Relaxed structures from a DFT study of Sn on Al's site in AlN (P63mc)

They can include metastable forms and reference structures, such as a clean host or a free molecule. Learned potentials proposed many of the starting structures, and made any amorphous part.

A periodic cell (Al31N32Sn, charge +1), relaxed in HSE06:
64
Lattice="7.7677 2.6908 -4.9791 -1.5535 8.0724 -4.9791 7.7677 2.6908 4.9791" pbc="T T T"
N 4.66 9.879 -8.056
N 7.769 9.873 -8.053
Al 3.112 8.965 -7.466
Al 6.211 8.978 -7.465
N 4.67 6.272 -5.56
N 7.764 6.397 -5.609
N 3.13 8.964 -5.569
N 6.213 8.988 -5.57
N 9.326 8.984 -5.569
N 10.864 11.647 -5.569
Sn 7.768 4.484 -4.985
Al 3.111 7.173 -4.978
Al 6.183 7.221 -4.968
Al 9.346 7.219 -4.971
Al 4.665 9.864 -4.97
Al 7.769 9.859 -4.971
Al 10.871 9.868 -4.973
Al 12.403 12.513 -4.971
N 1.562 4.493 -3.079
N 4.663 4.483 -3.071
N 10.869 4.479 -3.074
N 3.108 7.174 -3.082
N 6.217 7.173 -3.072
N 9.31 7.169 -3.077
N 12.407 7.182 -3.08
N 4.657 9.854 -3.08
N 7.768 9.85 -3.079
N 10.873 9.867 -3.074
N 13.966 9.88 -3.08
N 7.766 4.485 -2.952
Al 3.103 3.586 -2.483
Al 1.563 6.282 -2.487
Al 4.657 6.28 -2.485
Al 10.865 6.276 -2.486
Al 3.108 8.959 -2.487
Al 6.213 8.972 -2.484
Al 9.327 8.966 -2.486
Al 12.424 8.971 -2.485
Al 6.18 3.572 -2.43
Al 9.352 3.569 -2.429
Al 7.764 6.315 -2.43
N 1.659 0.835 -0.63
N 3.098 3.582 -0.581
N 13.877 6.221 -0.63
N 4.654 6.282 -0.589
N 10.856 6.269 -0.59
N 6.214 8.979 -0.582
N 9.338 8.951 -0.59
N 6.203 3.59 -0.548
N 9.321 3.588 -0.547
N 7.759 6.285 -0.548
Al 3.163 1.794 0.01
Al 4.646 4.498 0.008
Al 7.762 4.487 0.021
Al 10.882 4.485 0.008
Al 6.196 7.181 0.008
Al 9.325 7.172 0.009
Al 12.373 7.178 0.011
Al 7.795 9.816 0.01
N 7.765 4.486 1.944
N 10.888 4.491 1.9
Al 6.18 3.572 2.439
Al 9.351 3.57 2.437
Al 7.764 6.315 2.439

A periodic cell (Al31N32Sn, net moment 1 μB), relaxed in HSE06:
64
Lattice="7.7677 2.6908 -4.9791 -1.5535 8.0724 -4.9791 7.7677 2.6908 4.9791" pbc="T T T"
N 4.648 9.887 -8.051
N 7.768 9.878 -8.046
Al 3.102 8.973 -7.456
Al 6.203 8.99 -7.461
N 7.751 6.46 -5.663
N 4.655 6.281 -5.555
N 3.128 8.967 -5.561
N 6.199 9.003 -5.567
N 9.329 8.987 -5.561
N 10.862 11.644 -5.561
Al 3.101 7.179 -4.973
Al 6.188 7.22 -4.975
Al 9.319 7.21 -4.975
Al 4.654 9.864 -4.958
Al 7.767 9.852 -4.963
Al 10.865 9.871 -4.968
Al 12.397 12.542 -4.975
Sn 7.762 4.486 -4.926
N 1.564 4.501 -3.078
N 4.655 4.485 -3.069
N 10.865 4.478 -3.067
N 3.103 7.178 -3.077
N 6.211 7.18 -3.068
N 9.296 7.176 -3.072
N 12.383 7.197 -3.081
N 4.651 9.849 -3.078
N 7.759 9.842 -3.081
N 10.861 9.874 -3.068
N 13.941 9.894 -3.08
N 7.758 4.49 -2.694
Al 3.096 3.592 -2.479
Al 1.556 6.282 -2.477
Al 4.655 6.281 -2.487
Al 10.851 6.277 -2.482
Al 3.105 8.965 -2.477
Al 6.204 8.977 -2.479
Al 9.315 8.972 -2.477
Al 12.412 8.979 -2.477
Al 6.169 3.577 -2.394
Al 9.347 3.573 -2.393
Al 7.755 6.323 -2.394
N 1.709 0.807 -0.688
N 13.813 6.201 -0.685
N 3.086 3.587 -0.579
N 4.647 6.286 -0.59
N 10.837 6.274 -0.588
N 6.204 8.987 -0.579
N 9.333 8.952 -0.582
N 6.163 3.582 -0.509
N 9.344 3.574 -0.509
N 7.747 6.325 -0.509
Al 3.141 1.79 0.005
Al 4.623 4.503 0.018
Al 7.754 4.492 -0.029
Al 10.886 4.492 0.016
Al 6.18 7.198 0.018
Al 9.319 7.183 0.022
Al 12.375 7.175 0.003
Al 7.788 9.839 0.005
N 7.755 4.491 1.911
N 10.891 4.504 1.898
Al 6.171 3.582 2.423
Al 9.341 3.576 2.42
Al 7.752 6.317 2.424

A periodic cell (Al31N32Sn, charge -1), relaxed in HSE06:
64
Lattice="7.7677 2.6908 -4.9791 -1.5535 8.0724 -4.9791 7.7677 2.6908 4.9791" pbc="T T T"
N 4.652 9.903 -8.057
N 7.77 9.887 -8.054
Al 3.106 8.98 -7.459
Al 6.204 9 -7.466
N 7.746 6.453 -5.74
N 4.656 6.281 -5.556
N 3.116 8.95 -5.566
N 6.201 8.999 -5.57
N 9.339 8.965 -5.563
N 10.887 11.646 -5.563
Al 3.105 7.176 -4.97
Al 6.208 7.202 -4.995
Al 9.292 7.182 -4.992
Al 4.639 9.841 -4.95
Al 7.781 9.828 -4.952
Al 10.865 9.871 -4.973
Al 12.407 12.579 -4.991
Sn 7.755 4.491 -4.897
N 1.584 4.511 -3.081
N 4.671 4.482 -3.078
N 10.858 4.472 -3.076
N 3.105 7.176 -3.073
N 6.221 7.167 -3.078
N 9.284 7.164 -3.078
N 12.361 7.209 -3.081
N 4.652 9.826 -3.081
N 7.756 9.822 -3.078
N 10.854 9.878 -3.074
N 13.919 9.908 -3.08
Al 3.105 3.597 -2.48
Al 1.554 6.283 -2.477
Al 4.665 6.276 -2.495
Al 10.842 6.272 -2.487
Al 3.103 8.966 -2.477
Al 6.205 8.966 -2.48
Al 9.311 8.964 -2.48
Al 12.404 8.983 -2.477
Al 6.185 3.586 -2.353
Al 7.754 6.304 -2.353
Al 9.34 3.576 -2.35
N 7.765 4.486 -2.169
N 1.691 0.817 -0.754
N 13.818 6.21 -0.761
N 3.065 3.58 -0.583
N 4.647 6.286 -0.596
N 10.841 6.275 -0.591
N 6.2 9.009 -0.583
N 9.341 8.971 -0.587
N 6.075 3.533 -0.453
N 7.745 6.426 -0.453
N 9.435 3.522 -0.45
Al 7.755 4.492 -0.208
Al 3.114 1.778 -0.015
Al 4.592 4.499 0.026
Al 10.914 4.491 0.027
Al 6.167 7.227 0.026
Al 9.332 7.206 0.029
Al 12.402 7.166 -0.016
Al 7.785 9.868 -0.015
N 7.753 4.493 1.822
N 10.907 4.516 1.9
Al 6.183 3.589 2.356
Al 9.324 3.586 2.361
Al 7.751 6.304 2.357

A periodic cell (Al31N32Sn, charge -2, net moment 1 μB), relaxed in HSE06:
64
Lattice="7.7677 2.6908 -4.9791 -1.5535 8.0724 -4.9791 7.7677 2.6908 4.9791" pbc="T T T"
N 4.649 9.904 -8.053
N 7.769 9.877 -8.053
Al 3.091 8.986 -7.45
Al 6.203 8.99 -7.46
N 7.77 6.504 -5.772
N 4.637 6.292 -5.571
N 3.107 8.959 -5.56
N 6.196 8.981 -5.57
N 9.351 8.963 -5.561
N 10.896 11.634 -5.559
Al 4.709 4.493 -4.967
Al 6.217 7.149 -4.974
Al 3.096 7.181 -4.978
Al 9.298 7.173 -4.987
Al 4.639 9.83 -4.956
Al 7.779 9.822 -4.975
Al 10.868 9.869 -4.971
Al 12.417 12.572 -4.993
Sn 7.69 4.569 -4.787
N 1.586 4.514 -3.092
N 10.877 4.479 -3.062
N 3.1 7.18 -3.076
N 9.287 7.169 -3.067
N 12.367 7.215 -3.087
N 4.656 9.82 -3.092
N 7.751 9.812 -3.106
N 10.847 9.883 -3.075
N 13.913 9.903 -3.092
N 4.64 4.485 -3.044
N 6.207 7.187 -3.049
Al 3.091 3.593 -2.477
Al 1.553 6.279 -2.475
Al 4.657 6.279 -2.488
Al 10.858 6.277 -2.474
Al 3.11 8.97 -2.473
Al 6.203 8.975 -2.479
Al 9.302 8.975 -2.472
Al 12.398 8.986 -2.479
Al 6.167 3.598 -2.354
Al 9.323 3.595 -2.398
Al 7.742 6.311 -2.351
N 7.746 4.494 -2.145
N 1.732 0.772 -0.802
N 13.821 6.162 -0.783
N 3.067 3.577 -0.582
N 4.65 6.281 -0.59
N 10.87 6.286 -0.585
N 6.203 8.999 -0.583
N 9.337 8.963 -0.583
N 6.078 3.525 -0.451
N 9.439 3.52 -0.474
N 7.757 6.424 -0.451
Al 7.761 4.485 -0.202
Al 3.067 1.771 -0.008
Al 4.594 4.488 0.022
Al 10.921 4.495 0.008
Al 6.175 7.223 0.02
Al 9.351 7.203 0.023
Al 7.778 9.883 -0.02
N 7.756 4.492 1.813
N 10.906 4.522 1.879
Al 7.755 6.308 2.348
Al 6.188 3.581 2.358
Al 9.33 3.577 2.361

A periodic cell (Al31N32Sn, charge -3, net moment 2 μB), relaxed in HSE06:
64
Lattice="7.7677 2.6908 -4.9791 -1.5535 8.0724 -4.9791 7.7677 2.6908 4.9791" pbc="T T T"
N 7.794 9.845 -8.015
N 4.646 9.863 -8.014
Al 3.088 8.977 -7.429
Al 6.216 8.97 -7.442
N 7.751 6.56 -5.809
N 4.638 6.291 -5.56
N 6.194 8.985 -5.557
N 9.376 8.942 -5.538
N 3.108 8.959 -5.54
N 10.926 11.625 -5.537
Al 4.692 4.483 -4.983
Al 6.231 7.147 -4.983
Al 9.279 7.117 -4.964
Al -0.016 7.225 -4.968
Al 3.091 7.184 -4.957
Al 4.641 9.837 -4.959
Al 7.797 9.801 -4.976
Al 10.881 9.861 -4.953
Al 12.458 12.622 -4.963
Sn 7.783 4.473 -4.683
N 1.602 4.495 -3.101
N 4.659 4.482 -3.056
N 3.106 7.176 -3.056
N 6.215 7.178 -3.057
N 12.364 7.224 -3.11
N 4.676 9.818 -3.1
N 7.76 9.807 -3.109
N 10.851 9.88 -3.054
N 13.908 9.897 -3.11
N 10.907 4.472 -3.037
N 9.316 7.188 -3.036
Al 3.107 3.585 -2.482
Al 4.667 6.274 -2.492
Al 10.874 6.276 -2.463
Al 6.216 8.97 -2.482
Al 9.305 8.98 -2.451
Al 12.405 8.982 -2.476
Al 6.201 3.577 -2.385
Al 9.348 3.572 -2.385
Al 1.567 6.245 -2.447
Al 7.769 6.293 -2.386
Al 3.142 8.974 -2.446
N 7.775 4.48 -2.126
N 1.783 0.764 -0.838
N 13.727 6.151 -0.83
N 3.081 3.576 -0.592
N 4.658 6.28 -0.6
N 10.85 6.287 -0.578
N 6.211 8.996 -0.592
N 9.33 8.973 -0.562
N 6.083 3.53 -0.463
N 9.462 3.505 -0.461
N 7.752 6.419 -0.464
Al 7.772 4.481 -0.202
Al 3.056 1.783 0.01
Al 4.597 4.491 0.007
Al 10.946 4.49 0.003
Al 6.177 7.226 0.007
Al 9.336 7.206 0.019
N 7.759 4.489 1.797
N 10.921 4.52 1.869
Al 9.335 3.579 2.341
Al 6.184 3.585 2.355
Al 7.754 6.306 2.355

A periodic cell (Al31N32Sn, charge +1), relaxed in DD-RSH-CAM:
64
Lattice="7.7677 2.6908 -4.9791 -1.5535 8.0724 -4.9791 7.7677 2.6908 4.9791" pbc="T T T"
N 4.66 9.878 -8.056
N 7.769 9.873 -8.053
Al 3.111 8.965 -7.465
Al 6.211 8.977 -7.464
N 4.669 6.272 -5.56
N 7.765 6.396 -5.608
N 3.13 8.964 -5.568
N 6.212 8.988 -5.569
N 9.327 8.984 -5.568
N 10.865 11.647 -5.568
Sn 7.768 4.484 -4.988
Al 3.11 7.173 -4.977
Al 6.184 7.221 -4.969
Al 9.345 7.219 -4.971
Al 4.665 9.864 -4.97
Al 7.769 9.86 -4.971
Al 10.871 9.868 -4.973
Al 12.402 12.514 -4.971
N 1.562 4.493 -3.08
N 4.663 4.483 -3.072
N 10.869 4.48 -3.074
N 3.108 7.174 -3.081
N 6.216 7.174 -3.072
N 9.31 7.17 -3.077
N 12.408 7.182 -3.08
N 4.657 9.854 -3.08
N 7.768 9.851 -3.08
N 10.873 9.867 -3.074
N 13.966 9.879 -3.08
N 7.765 4.485 -2.955
Al 3.103 3.586 -2.483
Al 1.563 6.281 -2.486
Al 4.657 6.28 -2.484
Al 10.865 6.276 -2.485
Al 3.109 8.959 -2.486
Al 6.213 8.973 -2.483
Al 9.326 8.967 -2.485
Al 12.424 8.971 -2.485
Al 6.181 3.572 -2.431
Al 9.351 3.57 -2.43
Al 7.764 6.314 -2.431
N 1.658 0.835 -0.629
N 3.099 3.582 -0.581
N 13.878 6.222 -0.63
N 4.654 6.282 -0.588
N 10.856 6.269 -0.59
N 6.214 8.978 -0.581
N 9.337 8.951 -0.589
N 6.203 3.59 -0.549
N 9.321 3.587 -0.549
N 7.76 6.285 -0.549
Al 3.162 1.793 0.01
Al 4.647 4.497 0.009
Al 7.762 4.486 0.018
Al 10.881 4.485 0.008
Al 6.196 7.18 0.008
Al 9.325 7.172 0.009
Al 12.373 7.177 0.011
Al 7.795 9.817 0.01
N 7.765 4.486 1.942
N 10.888 4.491 1.9
Al 6.18 3.572 2.44
Al 9.352 3.569 2.439
Al 7.764 6.315 2.44

A periodic cell (Al31N32Sn, net moment 1 μB), relaxed in DD-RSH-CAM:
64
Lattice="7.7677 2.6908 -4.9791 -1.5535 8.0724 -4.9791 7.7677 2.6908 4.9791" pbc="T T T"
N 4.647 9.887 -8.05
N 7.769 9.877 -8.045
Al 3.101 8.973 -7.455
Al 6.203 8.99 -7.461
N 7.751 6.457 -5.661
N 4.655 6.281 -5.556
N 3.128 8.968 -5.56
N 6.199 9.002 -5.566
N 9.328 8.987 -5.561
N 10.862 11.645 -5.56
Al 3.1 7.179 -4.972
Al 6.189 7.22 -4.976
Al 9.318 7.21 -4.975
Al 4.654 9.864 -4.958
Al 7.766 9.853 -4.963
Al 10.865 9.872 -4.968
Al 12.396 12.542 -4.975
Sn 7.762 4.485 -4.931
N 1.564 4.501 -3.078
N 4.655 4.485 -3.068
N 10.866 4.478 -3.066
N 3.103 7.178 -3.076
N 6.211 7.18 -3.068
N 9.296 7.177 -3.071
N 12.383 7.197 -3.081
N 4.651 9.849 -3.079
N 7.759 9.842 -3.081
N 10.86 9.874 -3.068
N 13.942 9.894 -3.08
N 7.757 4.491 -2.698
Al 3.095 3.591 -2.479
Al 1.557 6.282 -2.477
Al 4.655 6.281 -2.486
Al 10.851 6.278 -2.482
Al 3.105 8.964 -2.477
Al 6.204 8.978 -2.479
Al 9.315 8.973 -2.477
Al 12.412 8.979 -2.478
Al 6.17 3.577 -2.395
Al 9.346 3.573 -2.394
Al 7.755 6.322 -2.394
N 1.706 0.809 -0.688
N 13.816 6.202 -0.684
N 3.087 3.587 -0.579
N 4.647 6.286 -0.589
N 10.837 6.274 -0.587
N 6.204 8.986 -0.579
N 9.332 8.952 -0.582
N 6.163 3.581 -0.511
N 9.343 3.574 -0.51
N 7.748 6.325 -0.511
Al 3.14 1.789 0.005
Al 4.625 4.502 0.018
Al 7.754 4.492 -0.029
Al 10.885 4.492 0.016
Al 6.181 7.197 0.019
Al 9.319 7.183 0.022
Al 12.375 7.175 0.003
Al 7.787 9.84 0.005
N 7.754 4.491 1.911
N 10.891 4.503 1.898
Al 6.17 3.581 2.425
Al 9.341 3.576 2.422
Al 7.752 6.318 2.426

A periodic cell (Al31N32Sn, charge -1), relaxed in DD-RSH-CAM:
64
Lattice="7.7677 2.6908 -4.9791 -1.5535 8.0724 -4.9791 7.7677 2.6908 4.9791" pbc="T T T"
N 4.651 9.902 -8.055
N 7.771 9.885 -8.053
Al 3.104 8.981 -7.457
Al 6.204 8.999 -7.465
N 7.746 6.453 -5.742
N 4.657 6.28 -5.558
N 3.115 8.951 -5.563
N 6.2 9 -5.569
N 9.339 8.964 -5.56
N 10.888 11.646 -5.56
Al 3.107 7.175 -4.97
Al 6.21 7.203 -4.996
Al 9.29 7.182 -4.991
Al 4.639 9.841 -4.95
Al 7.782 9.831 -4.953
Al 10.864 9.872 -4.972
Al 12.407 12.58 -4.991
Sn 7.754 4.492 -4.907
N 1.587 4.513 -3.082
N 4.673 4.483 -3.078
N 10.86 4.471 -3.075
N 3.106 7.175 -3.073
N 6.222 7.165 -3.078
N 9.285 7.165 -3.076
N 12.359 7.211 -3.084
N 4.652 9.823 -3.082
N 7.755 9.821 -3.08
N 10.851 9.879 -3.073
N 13.916 9.907 -3.084
Al 3.107 3.598 -2.482
Al 1.554 6.283 -2.474
Al 4.665 6.275 -2.493
Al 10.844 6.271 -2.486
Al 3.103 8.965 -2.475
Al 6.205 8.963 -2.482
Al 9.309 8.965 -2.477
Al 12.402 8.984 -2.478
Al 6.189 3.587 -2.352
Al 7.755 6.301 -2.352
Al 9.341 3.576 -2.348
N 7.767 4.485 -2.163
N 1.689 0.819 -0.757
N 13.819 6.209 -0.764
N 3.064 3.58 -0.585
N 4.647 6.286 -0.594
N 10.841 6.275 -0.591
N 6.199 9.01 -0.585
N 9.341 8.971 -0.584
N 6.076 3.532 -0.454
N 9.433 3.523 -0.451
N 7.746 6.426 -0.454
Al 7.754 4.492 -0.205
Al 3.112 1.776 -0.016
Al 4.593 4.497 0.024
Al 10.913 4.49 0.026
Al 6.169 7.228 0.024
Al 9.332 7.206 0.028
Al 12.403 7.164 -0.017
Al 7.785 9.87 -0.015
N 7.751 4.494 1.833
N 10.908 4.518 1.898
Al 6.176 3.585 2.355
Al 9.328 3.584 2.36
Al 7.751 6.312 2.356

A periodic cell (Al31N32Sn, charge -2, net moment 1 μB), relaxed in DD-RSH-CAM:
64
Lattice="7.7677 2.6908 -4.9791 -1.5535 8.0724 -4.9791 7.7677 2.6908 4.9791" pbc="T T T"
N 4.649 9.904 -8.053
N 7.77 9.877 -8.052
Al 3.091 8.985 -7.45
Al 6.203 8.99 -7.459
N 7.77 6.506 -5.77
N 4.639 6.292 -5.572
N 3.109 8.958 -5.56
N 6.196 8.985 -5.57
N 9.351 8.964 -5.561
N 10.895 11.634 -5.559
Al 4.704 4.491 -4.968
Al 3.097 7.18 -4.978
Al 6.216 7.153 -4.975
Al 9.299 7.175 -4.989
Al 4.638 9.832 -4.955
Al 7.78 9.824 -4.973
Al 10.868 9.869 -4.971
Al 12.416 12.571 -4.994
Sn 7.689 4.569 -4.817
N 1.586 4.513 -3.092
N 10.877 4.478 -3.061
N 3.102 7.179 -3.077
N 9.287 7.169 -3.067
N 12.367 7.214 -3.088
N 4.656 9.821 -3.092
N 7.751 9.813 -3.105
N 10.847 9.882 -3.075
N 13.914 9.903 -3.092
N 4.641 4.485 -3.043
N 6.207 7.187 -3.049
Al 3.092 3.594 -2.478
Al 1.554 6.279 -2.474
Al 4.657 6.278 -2.487
Al 10.857 6.277 -2.474
Al 3.111 8.969 -2.473
Al 6.203 8.975 -2.48
Al 9.302 8.975 -2.472
Al 12.398 8.986 -2.48
Al 6.169 3.599 -2.351
Al 9.322 3.595 -2.394
Al 7.742 6.309 -2.348
N 7.746 4.493 -2.142
N 1.735 0.771 -0.8
N 13.817 6.161 -0.782
N 3.067 3.578 -0.583
N 4.65 6.281 -0.588
N 10.865 6.284 -0.585
N 6.203 8.999 -0.583
N 9.338 8.962 -0.583
N 6.077 3.525 -0.451
N 9.438 3.52 -0.472
N 7.756 6.424 -0.451
Al 7.76 4.485 -0.204
Al 3.07 1.771 -0.009
Al 4.594 4.487 0.023
Al 10.919 4.493 0.01
Al 6.177 7.224 0.02
Al 9.349 7.204 0.024
Al 7.779 9.882 -0.02
N 7.756 4.492 1.816
N 10.906 4.522 1.88
Al 6.187 3.58 2.36
Al 9.331 3.576 2.364
Al 7.756 6.31 2.35

A periodic cell (Al31N32Sn, charge -3, net moment 2 μB), relaxed in DD-RSH-CAM:
64
Lattice="7.7677 2.6908 -4.9791 -1.5535 8.0724 -4.9791 7.7677 2.6908 4.9791" pbc="T T T"
N 7.795 9.842 -8.012
N 4.642 9.865 -8.014
Al 3.088 8.976 -7.43
Al 6.212 8.973 -7.443
N 7.751 6.563 -5.81
N 4.637 6.292 -5.562
N 6.196 8.984 -5.557
N 9.374 8.94 -5.538
N 3.104 8.959 -5.54
N 10.926 11.628 -5.538
Al 4.694 4.484 -4.982
Al 6.231 7.145 -4.983
Al 9.28 7.116 -4.965
Al -0.02 7.225 -4.967
Al 3.09 7.184 -4.959
Al 4.64 9.834 -4.96
Al 7.798 9.804 -4.974
Al 10.879 9.863 -4.956
Al 12.459 12.622 -4.964
Sn 7.783 4.473 -4.689
N 1.602 4.497 -3.102
N 4.656 4.479 -3.054
N 3.113 7.172 -3.058
N 6.216 7.182 -3.055
N 12.364 7.223 -3.109
N 4.674 9.817 -3.102
N 7.761 9.808 -3.109
N 10.85 9.88 -3.057
N 13.909 9.897 -3.108
N 10.909 4.472 -3.033
N 9.312 7.191 -3.035
Al 3.105 3.584 -2.483
Al 4.672 6.271 -2.489
Al 10.87 6.278 -2.464
Al 6.216 8.972 -2.482
Al 9.306 8.981 -2.451
Al 12.404 8.983 -2.478
Al 6.205 3.581 -2.384
Al 9.346 3.573 -2.385
Al 1.571 6.247 -2.448
Al 7.768 6.288 -2.385
Al 3.143 8.97 -2.448
N 7.776 4.479 -2.123
N 1.783 0.764 -0.835
N 13.725 6.15 -0.831
N 3.084 3.579 -0.593
N 4.657 6.28 -0.596
N 10.852 6.286 -0.578
N 6.211 8.992 -0.593
N 9.328 8.976 -0.561
N 6.082 3.525 -0.465
N 9.462 3.506 -0.463
N 7.755 6.423 -0.465
Al 7.769 4.483 -0.208
Al 3.054 1.785 0.012
Al 4.601 4.489 0.009
Al 10.943 4.489 0.005
Al 6.18 7.223 0.009
Al 9.338 7.209 0.019
N 7.76 4.489 1.797
N 10.921 4.518 1.871
Al 9.337 3.578 2.346
Al 6.183 3.583 2.355
Al 7.756 6.307 2.355

A periodic cell (Al31N32Sn, charge -3), relaxed in DD-RSH-CAM:
64
Lattice="7.7677 2.6908 -4.9791 -1.5535 8.0724 -4.9791 7.7677 2.6908 4.9791" pbc="T T T"
N 4.651 9.905 -8.042
N 7.779 9.856 -8.039
Al 3.077 8.985 -7.43
Al 6.207 8.98 -7.445
N 0.414 8.726 -5.885
N 7.8 6.521 -5.77
N 4.621 6.301 -5.579
N 6.212 8.954 -5.563
N 9.371 8.957 -5.565
N 10.908 11.62 -5.565
N 3.157 8.967 -5.546
Al 0.024 7.215 -4.992
Al 3.09 7.185 -4.983
Al 9.311 7.167 -4.982
Al 4.673 9.823 -4.953
Al 7.788 9.809 -4.993
Al 10.872 9.866 -4.961
Al 12.428 12.567 -4.986
Al 4.766 4.518 -4.931
Al 6.232 7.074 -4.934
Sn 7.564 4.599 -4.701
N 1.589 4.502 -3.09
N 10.89 4.48 -3.058
N 3.104 7.177 -3.075
N 9.285 7.166 -3.06
N 12.374 7.214 -3.089
N 4.664 9.823 -3.094
N 7.75 9.793 -3.137
N 10.846 9.883 -3.068
N 13.921 9.894 -3.086
N 4.606 4.487 -2.998
N 6.188 7.217 -3.002
Al 3.08 3.579 -2.465
Al 1.562 6.267 -2.476
Al 4.655 6.281 -2.467
Al 10.865 6.279 -2.464
Al 3.122 8.968 -2.476
Al 6.208 8.994 -2.468
Al 9.293 8.988 -2.45
Al 12.399 8.985 -2.474
Al 9.305 3.598 -2.448
Al 6.157 3.61 -2.346
Al 7.725 6.322 -2.338
N 7.743 4.504 -2.143
N 13.783 6.121 -0.801
N 3.077 3.566 -0.57
N 4.656 6.281 -0.571
N 10.887 6.287 -0.582
N 9.349 8.925 -0.566
N 6.217 9.002 -0.571
N 9.451 3.512 -0.498
N 6.093 3.523 -0.446
N 7.763 6.417 -0.442
Al 7.778 4.479 -0.208
Al 3.079 1.751 -0.011
Al 4.604 4.48 0.026
Al 10.933 4.495 -0.014
Al 6.188 7.226 0.029
Al 9.366 7.184 0.03
N 7.774 4.481 1.814
N 10.927 4.535 1.843
Al 6.199 3.577 2.364
Al 9.37 3.558 2.35
Al 7.767 6.295 2.369

A periodic cell (Al31N32Sn, charge -3), relaxed in HSE06:
64
Lattice="7.7677 2.6908 -4.9791 -1.5535 8.0724 -4.9791 7.7677 2.6908 4.9791" pbc="T T T"
N 4.65 9.903 -8.041
N 7.776 9.856 -8.039
Al 3.075 8.987 -7.43
Al 6.205 8.978 -7.445
N 0.416 8.726 -5.886
N 7.801 6.519 -5.773
N 4.62 6.301 -5.576
N 6.212 8.944 -5.563
N 9.37 8.955 -5.566
N 10.91 11.621 -5.566
N 3.155 8.968 -5.545
Al 0.021 7.216 -4.991
Al 3.088 7.186 -4.98
Al 9.312 7.166 -4.979
Al 4.676 9.82 -4.954
Al 7.786 9.807 -4.997
Al 10.871 9.866 -4.959
Al 12.43 12.567 -4.982
Al 4.773 4.52 -4.925
Al 6.234 7.066 -4.929
Sn 7.574 4.593 -4.681
N 1.586 4.501 -3.09
N 10.889 4.483 -3.059
N 3.1 7.179 -3.073
N 9.286 7.167 -3.059
N 12.376 7.213 -3.088
N 4.664 9.825 -3.094
N 7.75 9.796 -3.14
N 10.846 9.883 -3.066
N 13.923 9.892 -3.085
N 4.601 4.488 -2.995
N 6.185 7.22 -2.999
Al 3.076 3.576 -2.463
Al 9.306 3.598 -2.455
Al 1.559 6.267 -2.478
Al 4.651 6.283 -2.468
Al 10.865 6.281 -2.464
Al 3.12 8.97 -2.478
Al 6.209 8.999 -2.465
Al 12.4 8.984 -2.471
Al 6.155 3.61 -2.352
Al 9.291 8.989 -2.45
Al 7.724 6.324 -2.344
N 7.743 4.503 -2.147
N 13.786 6.122 -0.802
N 3.078 3.566 -0.568
N 4.654 6.282 -0.571
N 10.896 6.291 -0.581
N 9.347 8.926 -0.565
N 6.217 9.001 -0.569
N 9.452 3.511 -0.502
N 6.093 3.521 -0.446
N 7.764 6.418 -0.442
Al 7.778 4.479 -0.211
Al 3.077 1.753 -0.01
Al 4.604 4.482 0.025
Al 10.934 4.497 -0.017
Al 6.187 7.224 0.028
Al 9.371 7.184 0.029
N 7.775 4.48 1.803
N 10.925 4.534 1.84
Al 9.365 3.561 2.348
Al 6.205 3.581 2.362
Al 7.767 6.287 2.366
